Relaxed structures: Mg5Zn2O7

A uniaxial stress strained Mg5Zn2O7 along [010]. Positive strain is tensile. The atoms and the rest of the lattice relaxed, so that the only stress is the imposed one.

Mg5Zn2O7 (C2/m), relaxed in r2SCAN:
{"group": "C2/m", "cell": {"a": 9.457, "b": 4.221, "c": 6.672, "beta": 98.03}, "sites": [["Mg", "2d", 0, 0.5, 0.5], ["Mg", "4i", 0.0736, 0, 0.2142], ["Mg", "4i", 0.2123, 0, 0.6441], ["O", "2c", 0, 0, 0.5], ["O", "4i", 0.0748, 0.5, 0.2192], ["O", "4i", 0.1394, 0, 0.9269], ["O", "4i", 0.2145, 0.5, 0.6405], ["Zn", "4i", 0.142, 0.5, 0.9283]]}

Mg5Zn2O7 (C2/m), +1.5% uniaxial strain along [010], relaxed in r2SCAN:
{"group": "C2/m", "cell": {"a": 9.419, "b": 4.284, "c": 6.645, "beta": 98.05}, "sites": [["Mg", "2d", 0, 0.5, 0.5], ["Mg", "4i", 0.0735, 0, 0.214], ["Mg", "4i", 0.2123, 0, 0.6442], ["O", "2c", 0, 0, 0.5], ["O", "4i", 0.0745, 0.5, 0.2188], ["O", "4i", 0.1397, 0, 0.927], ["O", "4i", 0.2145, 0.5, 0.6405], ["Zn", "4i", 0.1422, 0.5, 0.9284]]}

Mg5Zn2O7 (C2/m), +1.5% uniaxial strain along [010], relaxed in PBEsol:
{"group": "C2/m", "cell": {"a": 9.432, "b": 4.291, "c": 6.653, "beta": 98.08}, "sites": [["Mg", "2d", 0, 0.5, 0.5], ["Mg", "4i", 0.0736, 0, 0.2136], ["Mg", "4i", 0.2123, 0, 0.6447], ["O", "2c", 0, 0, 0.5], ["O", "4i", 0.0743, 0.5, 0.2183], ["O", "4i", 0.14, 0, 0.9273], ["O", "4i", 0.2144, 0.5, 0.6405], ["Zn", "4i", 0.1422, 0.5, 0.9283]]}

Mg5Zn2O7 (C2/m), +3% uniaxial strain along [010], relaxed in r2SCAN:
{"group": "C2/m", "cell": {"a": 9.383, "b": 4.347, "c": 6.621, "beta": 98.07}, "sites": [["Mg", "2d", 0, 0.5, 0.5], ["Mg", "4i", 0.0733, 0, 0.2139], ["Mg", "4i", 0.2124, 0, 0.6443], ["O", "2c", 0, 0, 0.5], ["O", "4i", 0.0742, 0.5, 0.2185], ["O", "4i", 0.1399, 0, 0.9271], ["O", "4i", 0.2145, 0.5, 0.6405], ["Zn", "4i", 0.1424, 0.5, 0.9285]]}

Mg5Zn2O7 (C2/m), +3% uniaxial strain along [010], relaxed in PBEsol:
{"group": "C2/m", "cell": {"a": 9.396, "b": 4.354, "c": 6.629, "beta": 98.1}, "sites": [["Mg", "2d", 0, 0.5, 0.5], ["Mg", "4i", 0.0734, 0, 0.2135], ["Mg", "4i", 0.2123, 0, 0.6449], ["O", "2c", 0, 0, 0.5], ["O", "4i", 0.074, 0.5, 0.2179], ["O", "4i", 0.1402, 0, 0.9274], ["O", "4i", 0.2145, 0.5, 0.6405], ["Zn", "4i", 0.1424, 0.5, 0.9284]]}

Mg5Zn2O7 (C2/m), +4.5% uniaxial strain along [010], relaxed in r2SCAN:
{"group": "C2/m", "cell": {"a": 9.35, "b": 4.411, "c": 6.599, "beta": 98.09}, "sites": [["Mg", "2d", 0, 0.5, 0.5], ["Mg", "4i", 0.0732, 0, 0.2137], ["Mg", "4i", 0.2124, 0, 0.6445], ["O", "2c", 0, 0, 0.5], ["O", "4i", 0.074, 0.5, 0.2181], ["O", "4i", 0.1401, 0, 0.9273], ["O", "4i", 0.2145, 0.5, 0.6405], ["Zn", "4i", 0.1426, 0.5, 0.9286]]}

Mg5Zn2O7 (C2/m), +4.5% uniaxial strain along [010], relaxed in PBEsol:
{"group": "C2/m", "cell": {"a": 9.363, "b": 4.418, "c": 6.606, "beta": 98.12}, "sites": [["Mg", "2d", 0, 0.5, 0.5], ["Mg", "4i", 0.0733, 0, 0.2134], ["Mg", "4i", 0.2124, 0, 0.645], ["O", "2c", 0, 0, 0.5], ["O", "4i", 0.0737, 0.5, 0.2176], ["O", "4i", 0.1405, 0, 0.9275], ["O", "4i", 0.2145, 0.5, 0.6405], ["Zn", "4i", 0.1426, 0.5, 0.9285]]}

Mg5Zn2O7 (C2/m), +4.5% uniaxial strain along [010], other dimensions held, relaxed in r2SCAN:
{"group": "C2/m", "cell": {"a": 9.457, "b": 4.411, "c": 6.672, "beta": 98.03}, "sites": [["Mg", "2d", 0, 0.5, 0.5], ["Mg", "4i", 0.0733, 0, 0.2136], ["Mg", "4i", 0.2124, 0, 0.6446], ["O", "2c", 0, 0, 0.5], ["O", "4i", 0.0741, 0.5, 0.218], ["O", "4i", 0.1401, 0, 0.9273], ["O", "4i", 0.2144, 0.5, 0.6408], ["Zn", "4i", 0.1425, 0.5, 0.9286]]}

Mg5Zn2O7 (C2/m), +4.5% uniaxial strain along [010], other dimensions held, relaxed in PBEsol:
{"group": "C2/m", "cell": {"a": 9.471, "b": 4.418, "c": 6.679, "beta": 98.06}, "sites": [["Mg", "2d", 0, 0.5, 0.5], ["Mg", "4i", 0.0734, 0, 0.2132], ["Mg", "4i", 0.2123, 0, 0.6451], ["O", "2c", 0, 0, 0.5], ["O", "4i", 0.0739, 0.5, 0.2174], ["O", "4i", 0.1405, 0, 0.9275], ["O", "4i", 0.2144, 0.5, 0.6408], ["Zn", "4i", 0.1425, 0.5, 0.9285]]}
